Relaxed structures: Si2GeN4

Films of Si2GeN4 with (010) faces were cut to different thicknesses. Each has the bulk's composition, and bare surfaces. Indices refer to the conventional cell of the ordered crystal (P21/m). On the hexagonal axes of the simpler crystal in which Ge and Si aren't told apart, (010) is of the type {0001}. The in-plane lattice was held at the bulk's, and all atoms relaxed.

The (010) surface of Si2GeN4 (P21/m), 4.4 Å film, relaxed in r2SCAN (VASP):
21
Lattice="7.7684 -0.0019 0 -3.8289 6.7108 0 0 0 15.9649" pbc="T T F"
N 3.833 2.285 6.165
N -2.414 4.809 6.413
N 0.891 2.204 6.509
N 1.519 6.258 6.464
Ge 5.383 1.257 6.58
Si 2.337 1.531 6.682
Si 4.004 3.96 6.653
N 2.678 0.444 7.982
N 6.202 2.153 7.982
Si 0.14 2.699 7.982
N 2.933 4.268 7.982
N 0.092 4.445 7.982
Ge -1.566 5.265 7.982
Si 1.537 5.405 7.982
Si 2.337 1.531 9.283
Si 4.004 3.96 9.312
Ge 5.383 1.257 9.385
N 0.891 2.204 9.456
N 1.519 6.258 9.501
N -2.414 4.809 9.552
N 3.833 2.285 9.8

The (010) surface of Si2GeN4 (P21/m), 5.9 Å film, relaxed in r2SCAN (VASP):
28
Lattice="7.7684 -0.0019 0 -3.8289 6.7108 0 0 0 17.4473" pbc="T T F"
N 3.832 2.274 6.268
N -2.435 4.674 6.361
N 1.402 6.339 6.441
N 1.002 2.245 6.481
Ge 5.383 1.315 6.679
Si 2.382 1.493 6.791
Si 3.954 3.93 6.758
Ge -1.566 5.229 7.814
Si 0.186 2.707 7.864
Si 1.505 5.442 7.869
N 2.508 0.353 8.031
N 6.358 2.034 8.013
N 0.094 4.436 7.97
N 2.936 4.436 8.016
N 1.003 2.273 9.431
N -2.419 4.675 9.434
N 1.431 6.356 9.416
N 3.846 2.273 9.477
Si 2.434 1.266 9.578
Ge 5.505 1.48 9.633
Si 3.753 4.002 9.583
Si -0.015 2.779 10.69
Si 1.557 5.215 10.656
Ge -1.443 5.394 10.768
N 2.537 0.37 11.006
N 2.938 4.464 10.967
N 6.375 2.035 11.087
N 0.107 4.435 11.179

The (010) surface of Si2GeN4 (P21/m), 7.4 Å film, relaxed in r2SCAN (VASP):
35
Lattice="7.7684 -0.0019 0 -3.8289 6.7108 0 0 0 18.9298" pbc="T T F"
N 3.833 2.275 6.222
N -2.448 4.696 6.38
N 1.008 2.234 6.518
N 1.406 6.351 6.481
Ge 5.407 1.334 6.605
Si 3.938 3.938 6.713
Si 2.393 1.471 6.753
Si 0.218 2.721 7.925
Ge -1.577 5.194 7.874
Si 1.49 5.459 7.933
N 2.564 0.329 7.996
N 6.347 2.11 7.954
N 0.097 4.444 7.955
N 2.897 4.403 7.983
Si 2.416 1.25 9.465
Ge 5.52 1.47 9.465
N 0.951 2.185 9.465
N 3.839 2.276 9.465
Si 3.742 4.019 9.465
N -2.49 4.791 9.465
N 1.573 6.348 9.465
N 2.564 0.329 10.934
N 2.897 4.403 10.947
N 6.347 2.11 10.976
Si 0.218 2.721 11.005
N 0.097 4.444 10.975
Si 1.49 5.459 10.997
Ge -1.577 5.194 11.055
Si 2.393 1.471 12.176
Si 3.938 3.938 12.217
Ge 5.407 1.334 12.324
N 1.008 2.234 12.412
N 1.406 6.351 12.449
N -2.448 4.696 12.549
N 3.833 2.275 12.708
